Computed properties of Ca2ScAuS6 (Fm-3m)

This crystal was modelled from Ba2ScAuO6 (Fm-3m) by replacing O by S, then replacing Ba by Ca.

How was it computed?
The geometry is from r2SCAN (VASP, 520 eV cutoff) under symmetry constraints. Single-point runs followed with the hybrid HSE06 (VASP). Values from PBEsol (VASP) follow a separate relaxation.

Computing times, on virtual CPUs of a shared Intel Xeon server
Method | k-points | One run
r2SCAN (VASP) | 6×6×6 | not given
r2SCAN (GPAW) | 6×6×6 | 2.2 min on 6 CPUs
PBEsol (VASP) | 6×6×6 | not given
HSE06 (VASP) | 6×6×6 | not given
One run is the wall time to compute the 10-atom cell from scratch, at fixed geometry with those k-points, plus any analysis of its bands, orbitals and charges, which differs between methods. HSE06 (VASP) takes its exact exchange from every second k-point along each axis.

A machine-learned potential finds that this structure, once disturbed, distorts and gains at least 372 meV per atom. The formation energy's elemental references include the S8 molecule. HSE06 tends to make a metal's bands too wide and its moments too large, so a GGA is often nearer to measurement. The density of states is a broadened average over interpolated bands, and can be 20% or more from the value at the Fermi level itself.

What does the calculation predict?
Property | r2SCAN | HSE06 | PBEsol
Formation energy (eV/atom) | −0.971 | n/a | −0.849
Volume per atom (Å³) | 22.67 | n/a | 22.07
Density of states at E_F (states/eV per atom) | 0.52 | 0.23 | 0.55

It has no band gap in r2SCAN, and the states at the Fermi level are mainly S p. It has none in HSE06 either.

What is known of its stability?
At 0 K, the machine-learned potential PET-OMat-S finds it unstable, with imaginary vibration at the zone centre (down to 166i cm⁻¹).

Where are the atoms?
The crystal is cubic (Fm-3m). Its primitive cell in JSON:
{"lattice_angstrom": [[0.0, 4.8392, 4.8392], [4.8392, 0.0, 4.8392], [4.8392, 4.8392, 0.0]], "species": ["S", "S", "S", "S", "S", "S", "Sc", "Ca", "Ca", "Au"], "fractional": [[0.755, 0.245, 0.245], [0.245, 0.755, 0.755], [0.245, 0.755, 0.245], [0.755, 0.245, 0.755], [0.245, 0.245, 0.755], [0.755, 0.755, 0.245], [0.5, 0.5, 0.5], [0.25, 0.25, 0.25], [0.75, 0.75, 0.75], [0.0, 0.0, 0.0]]}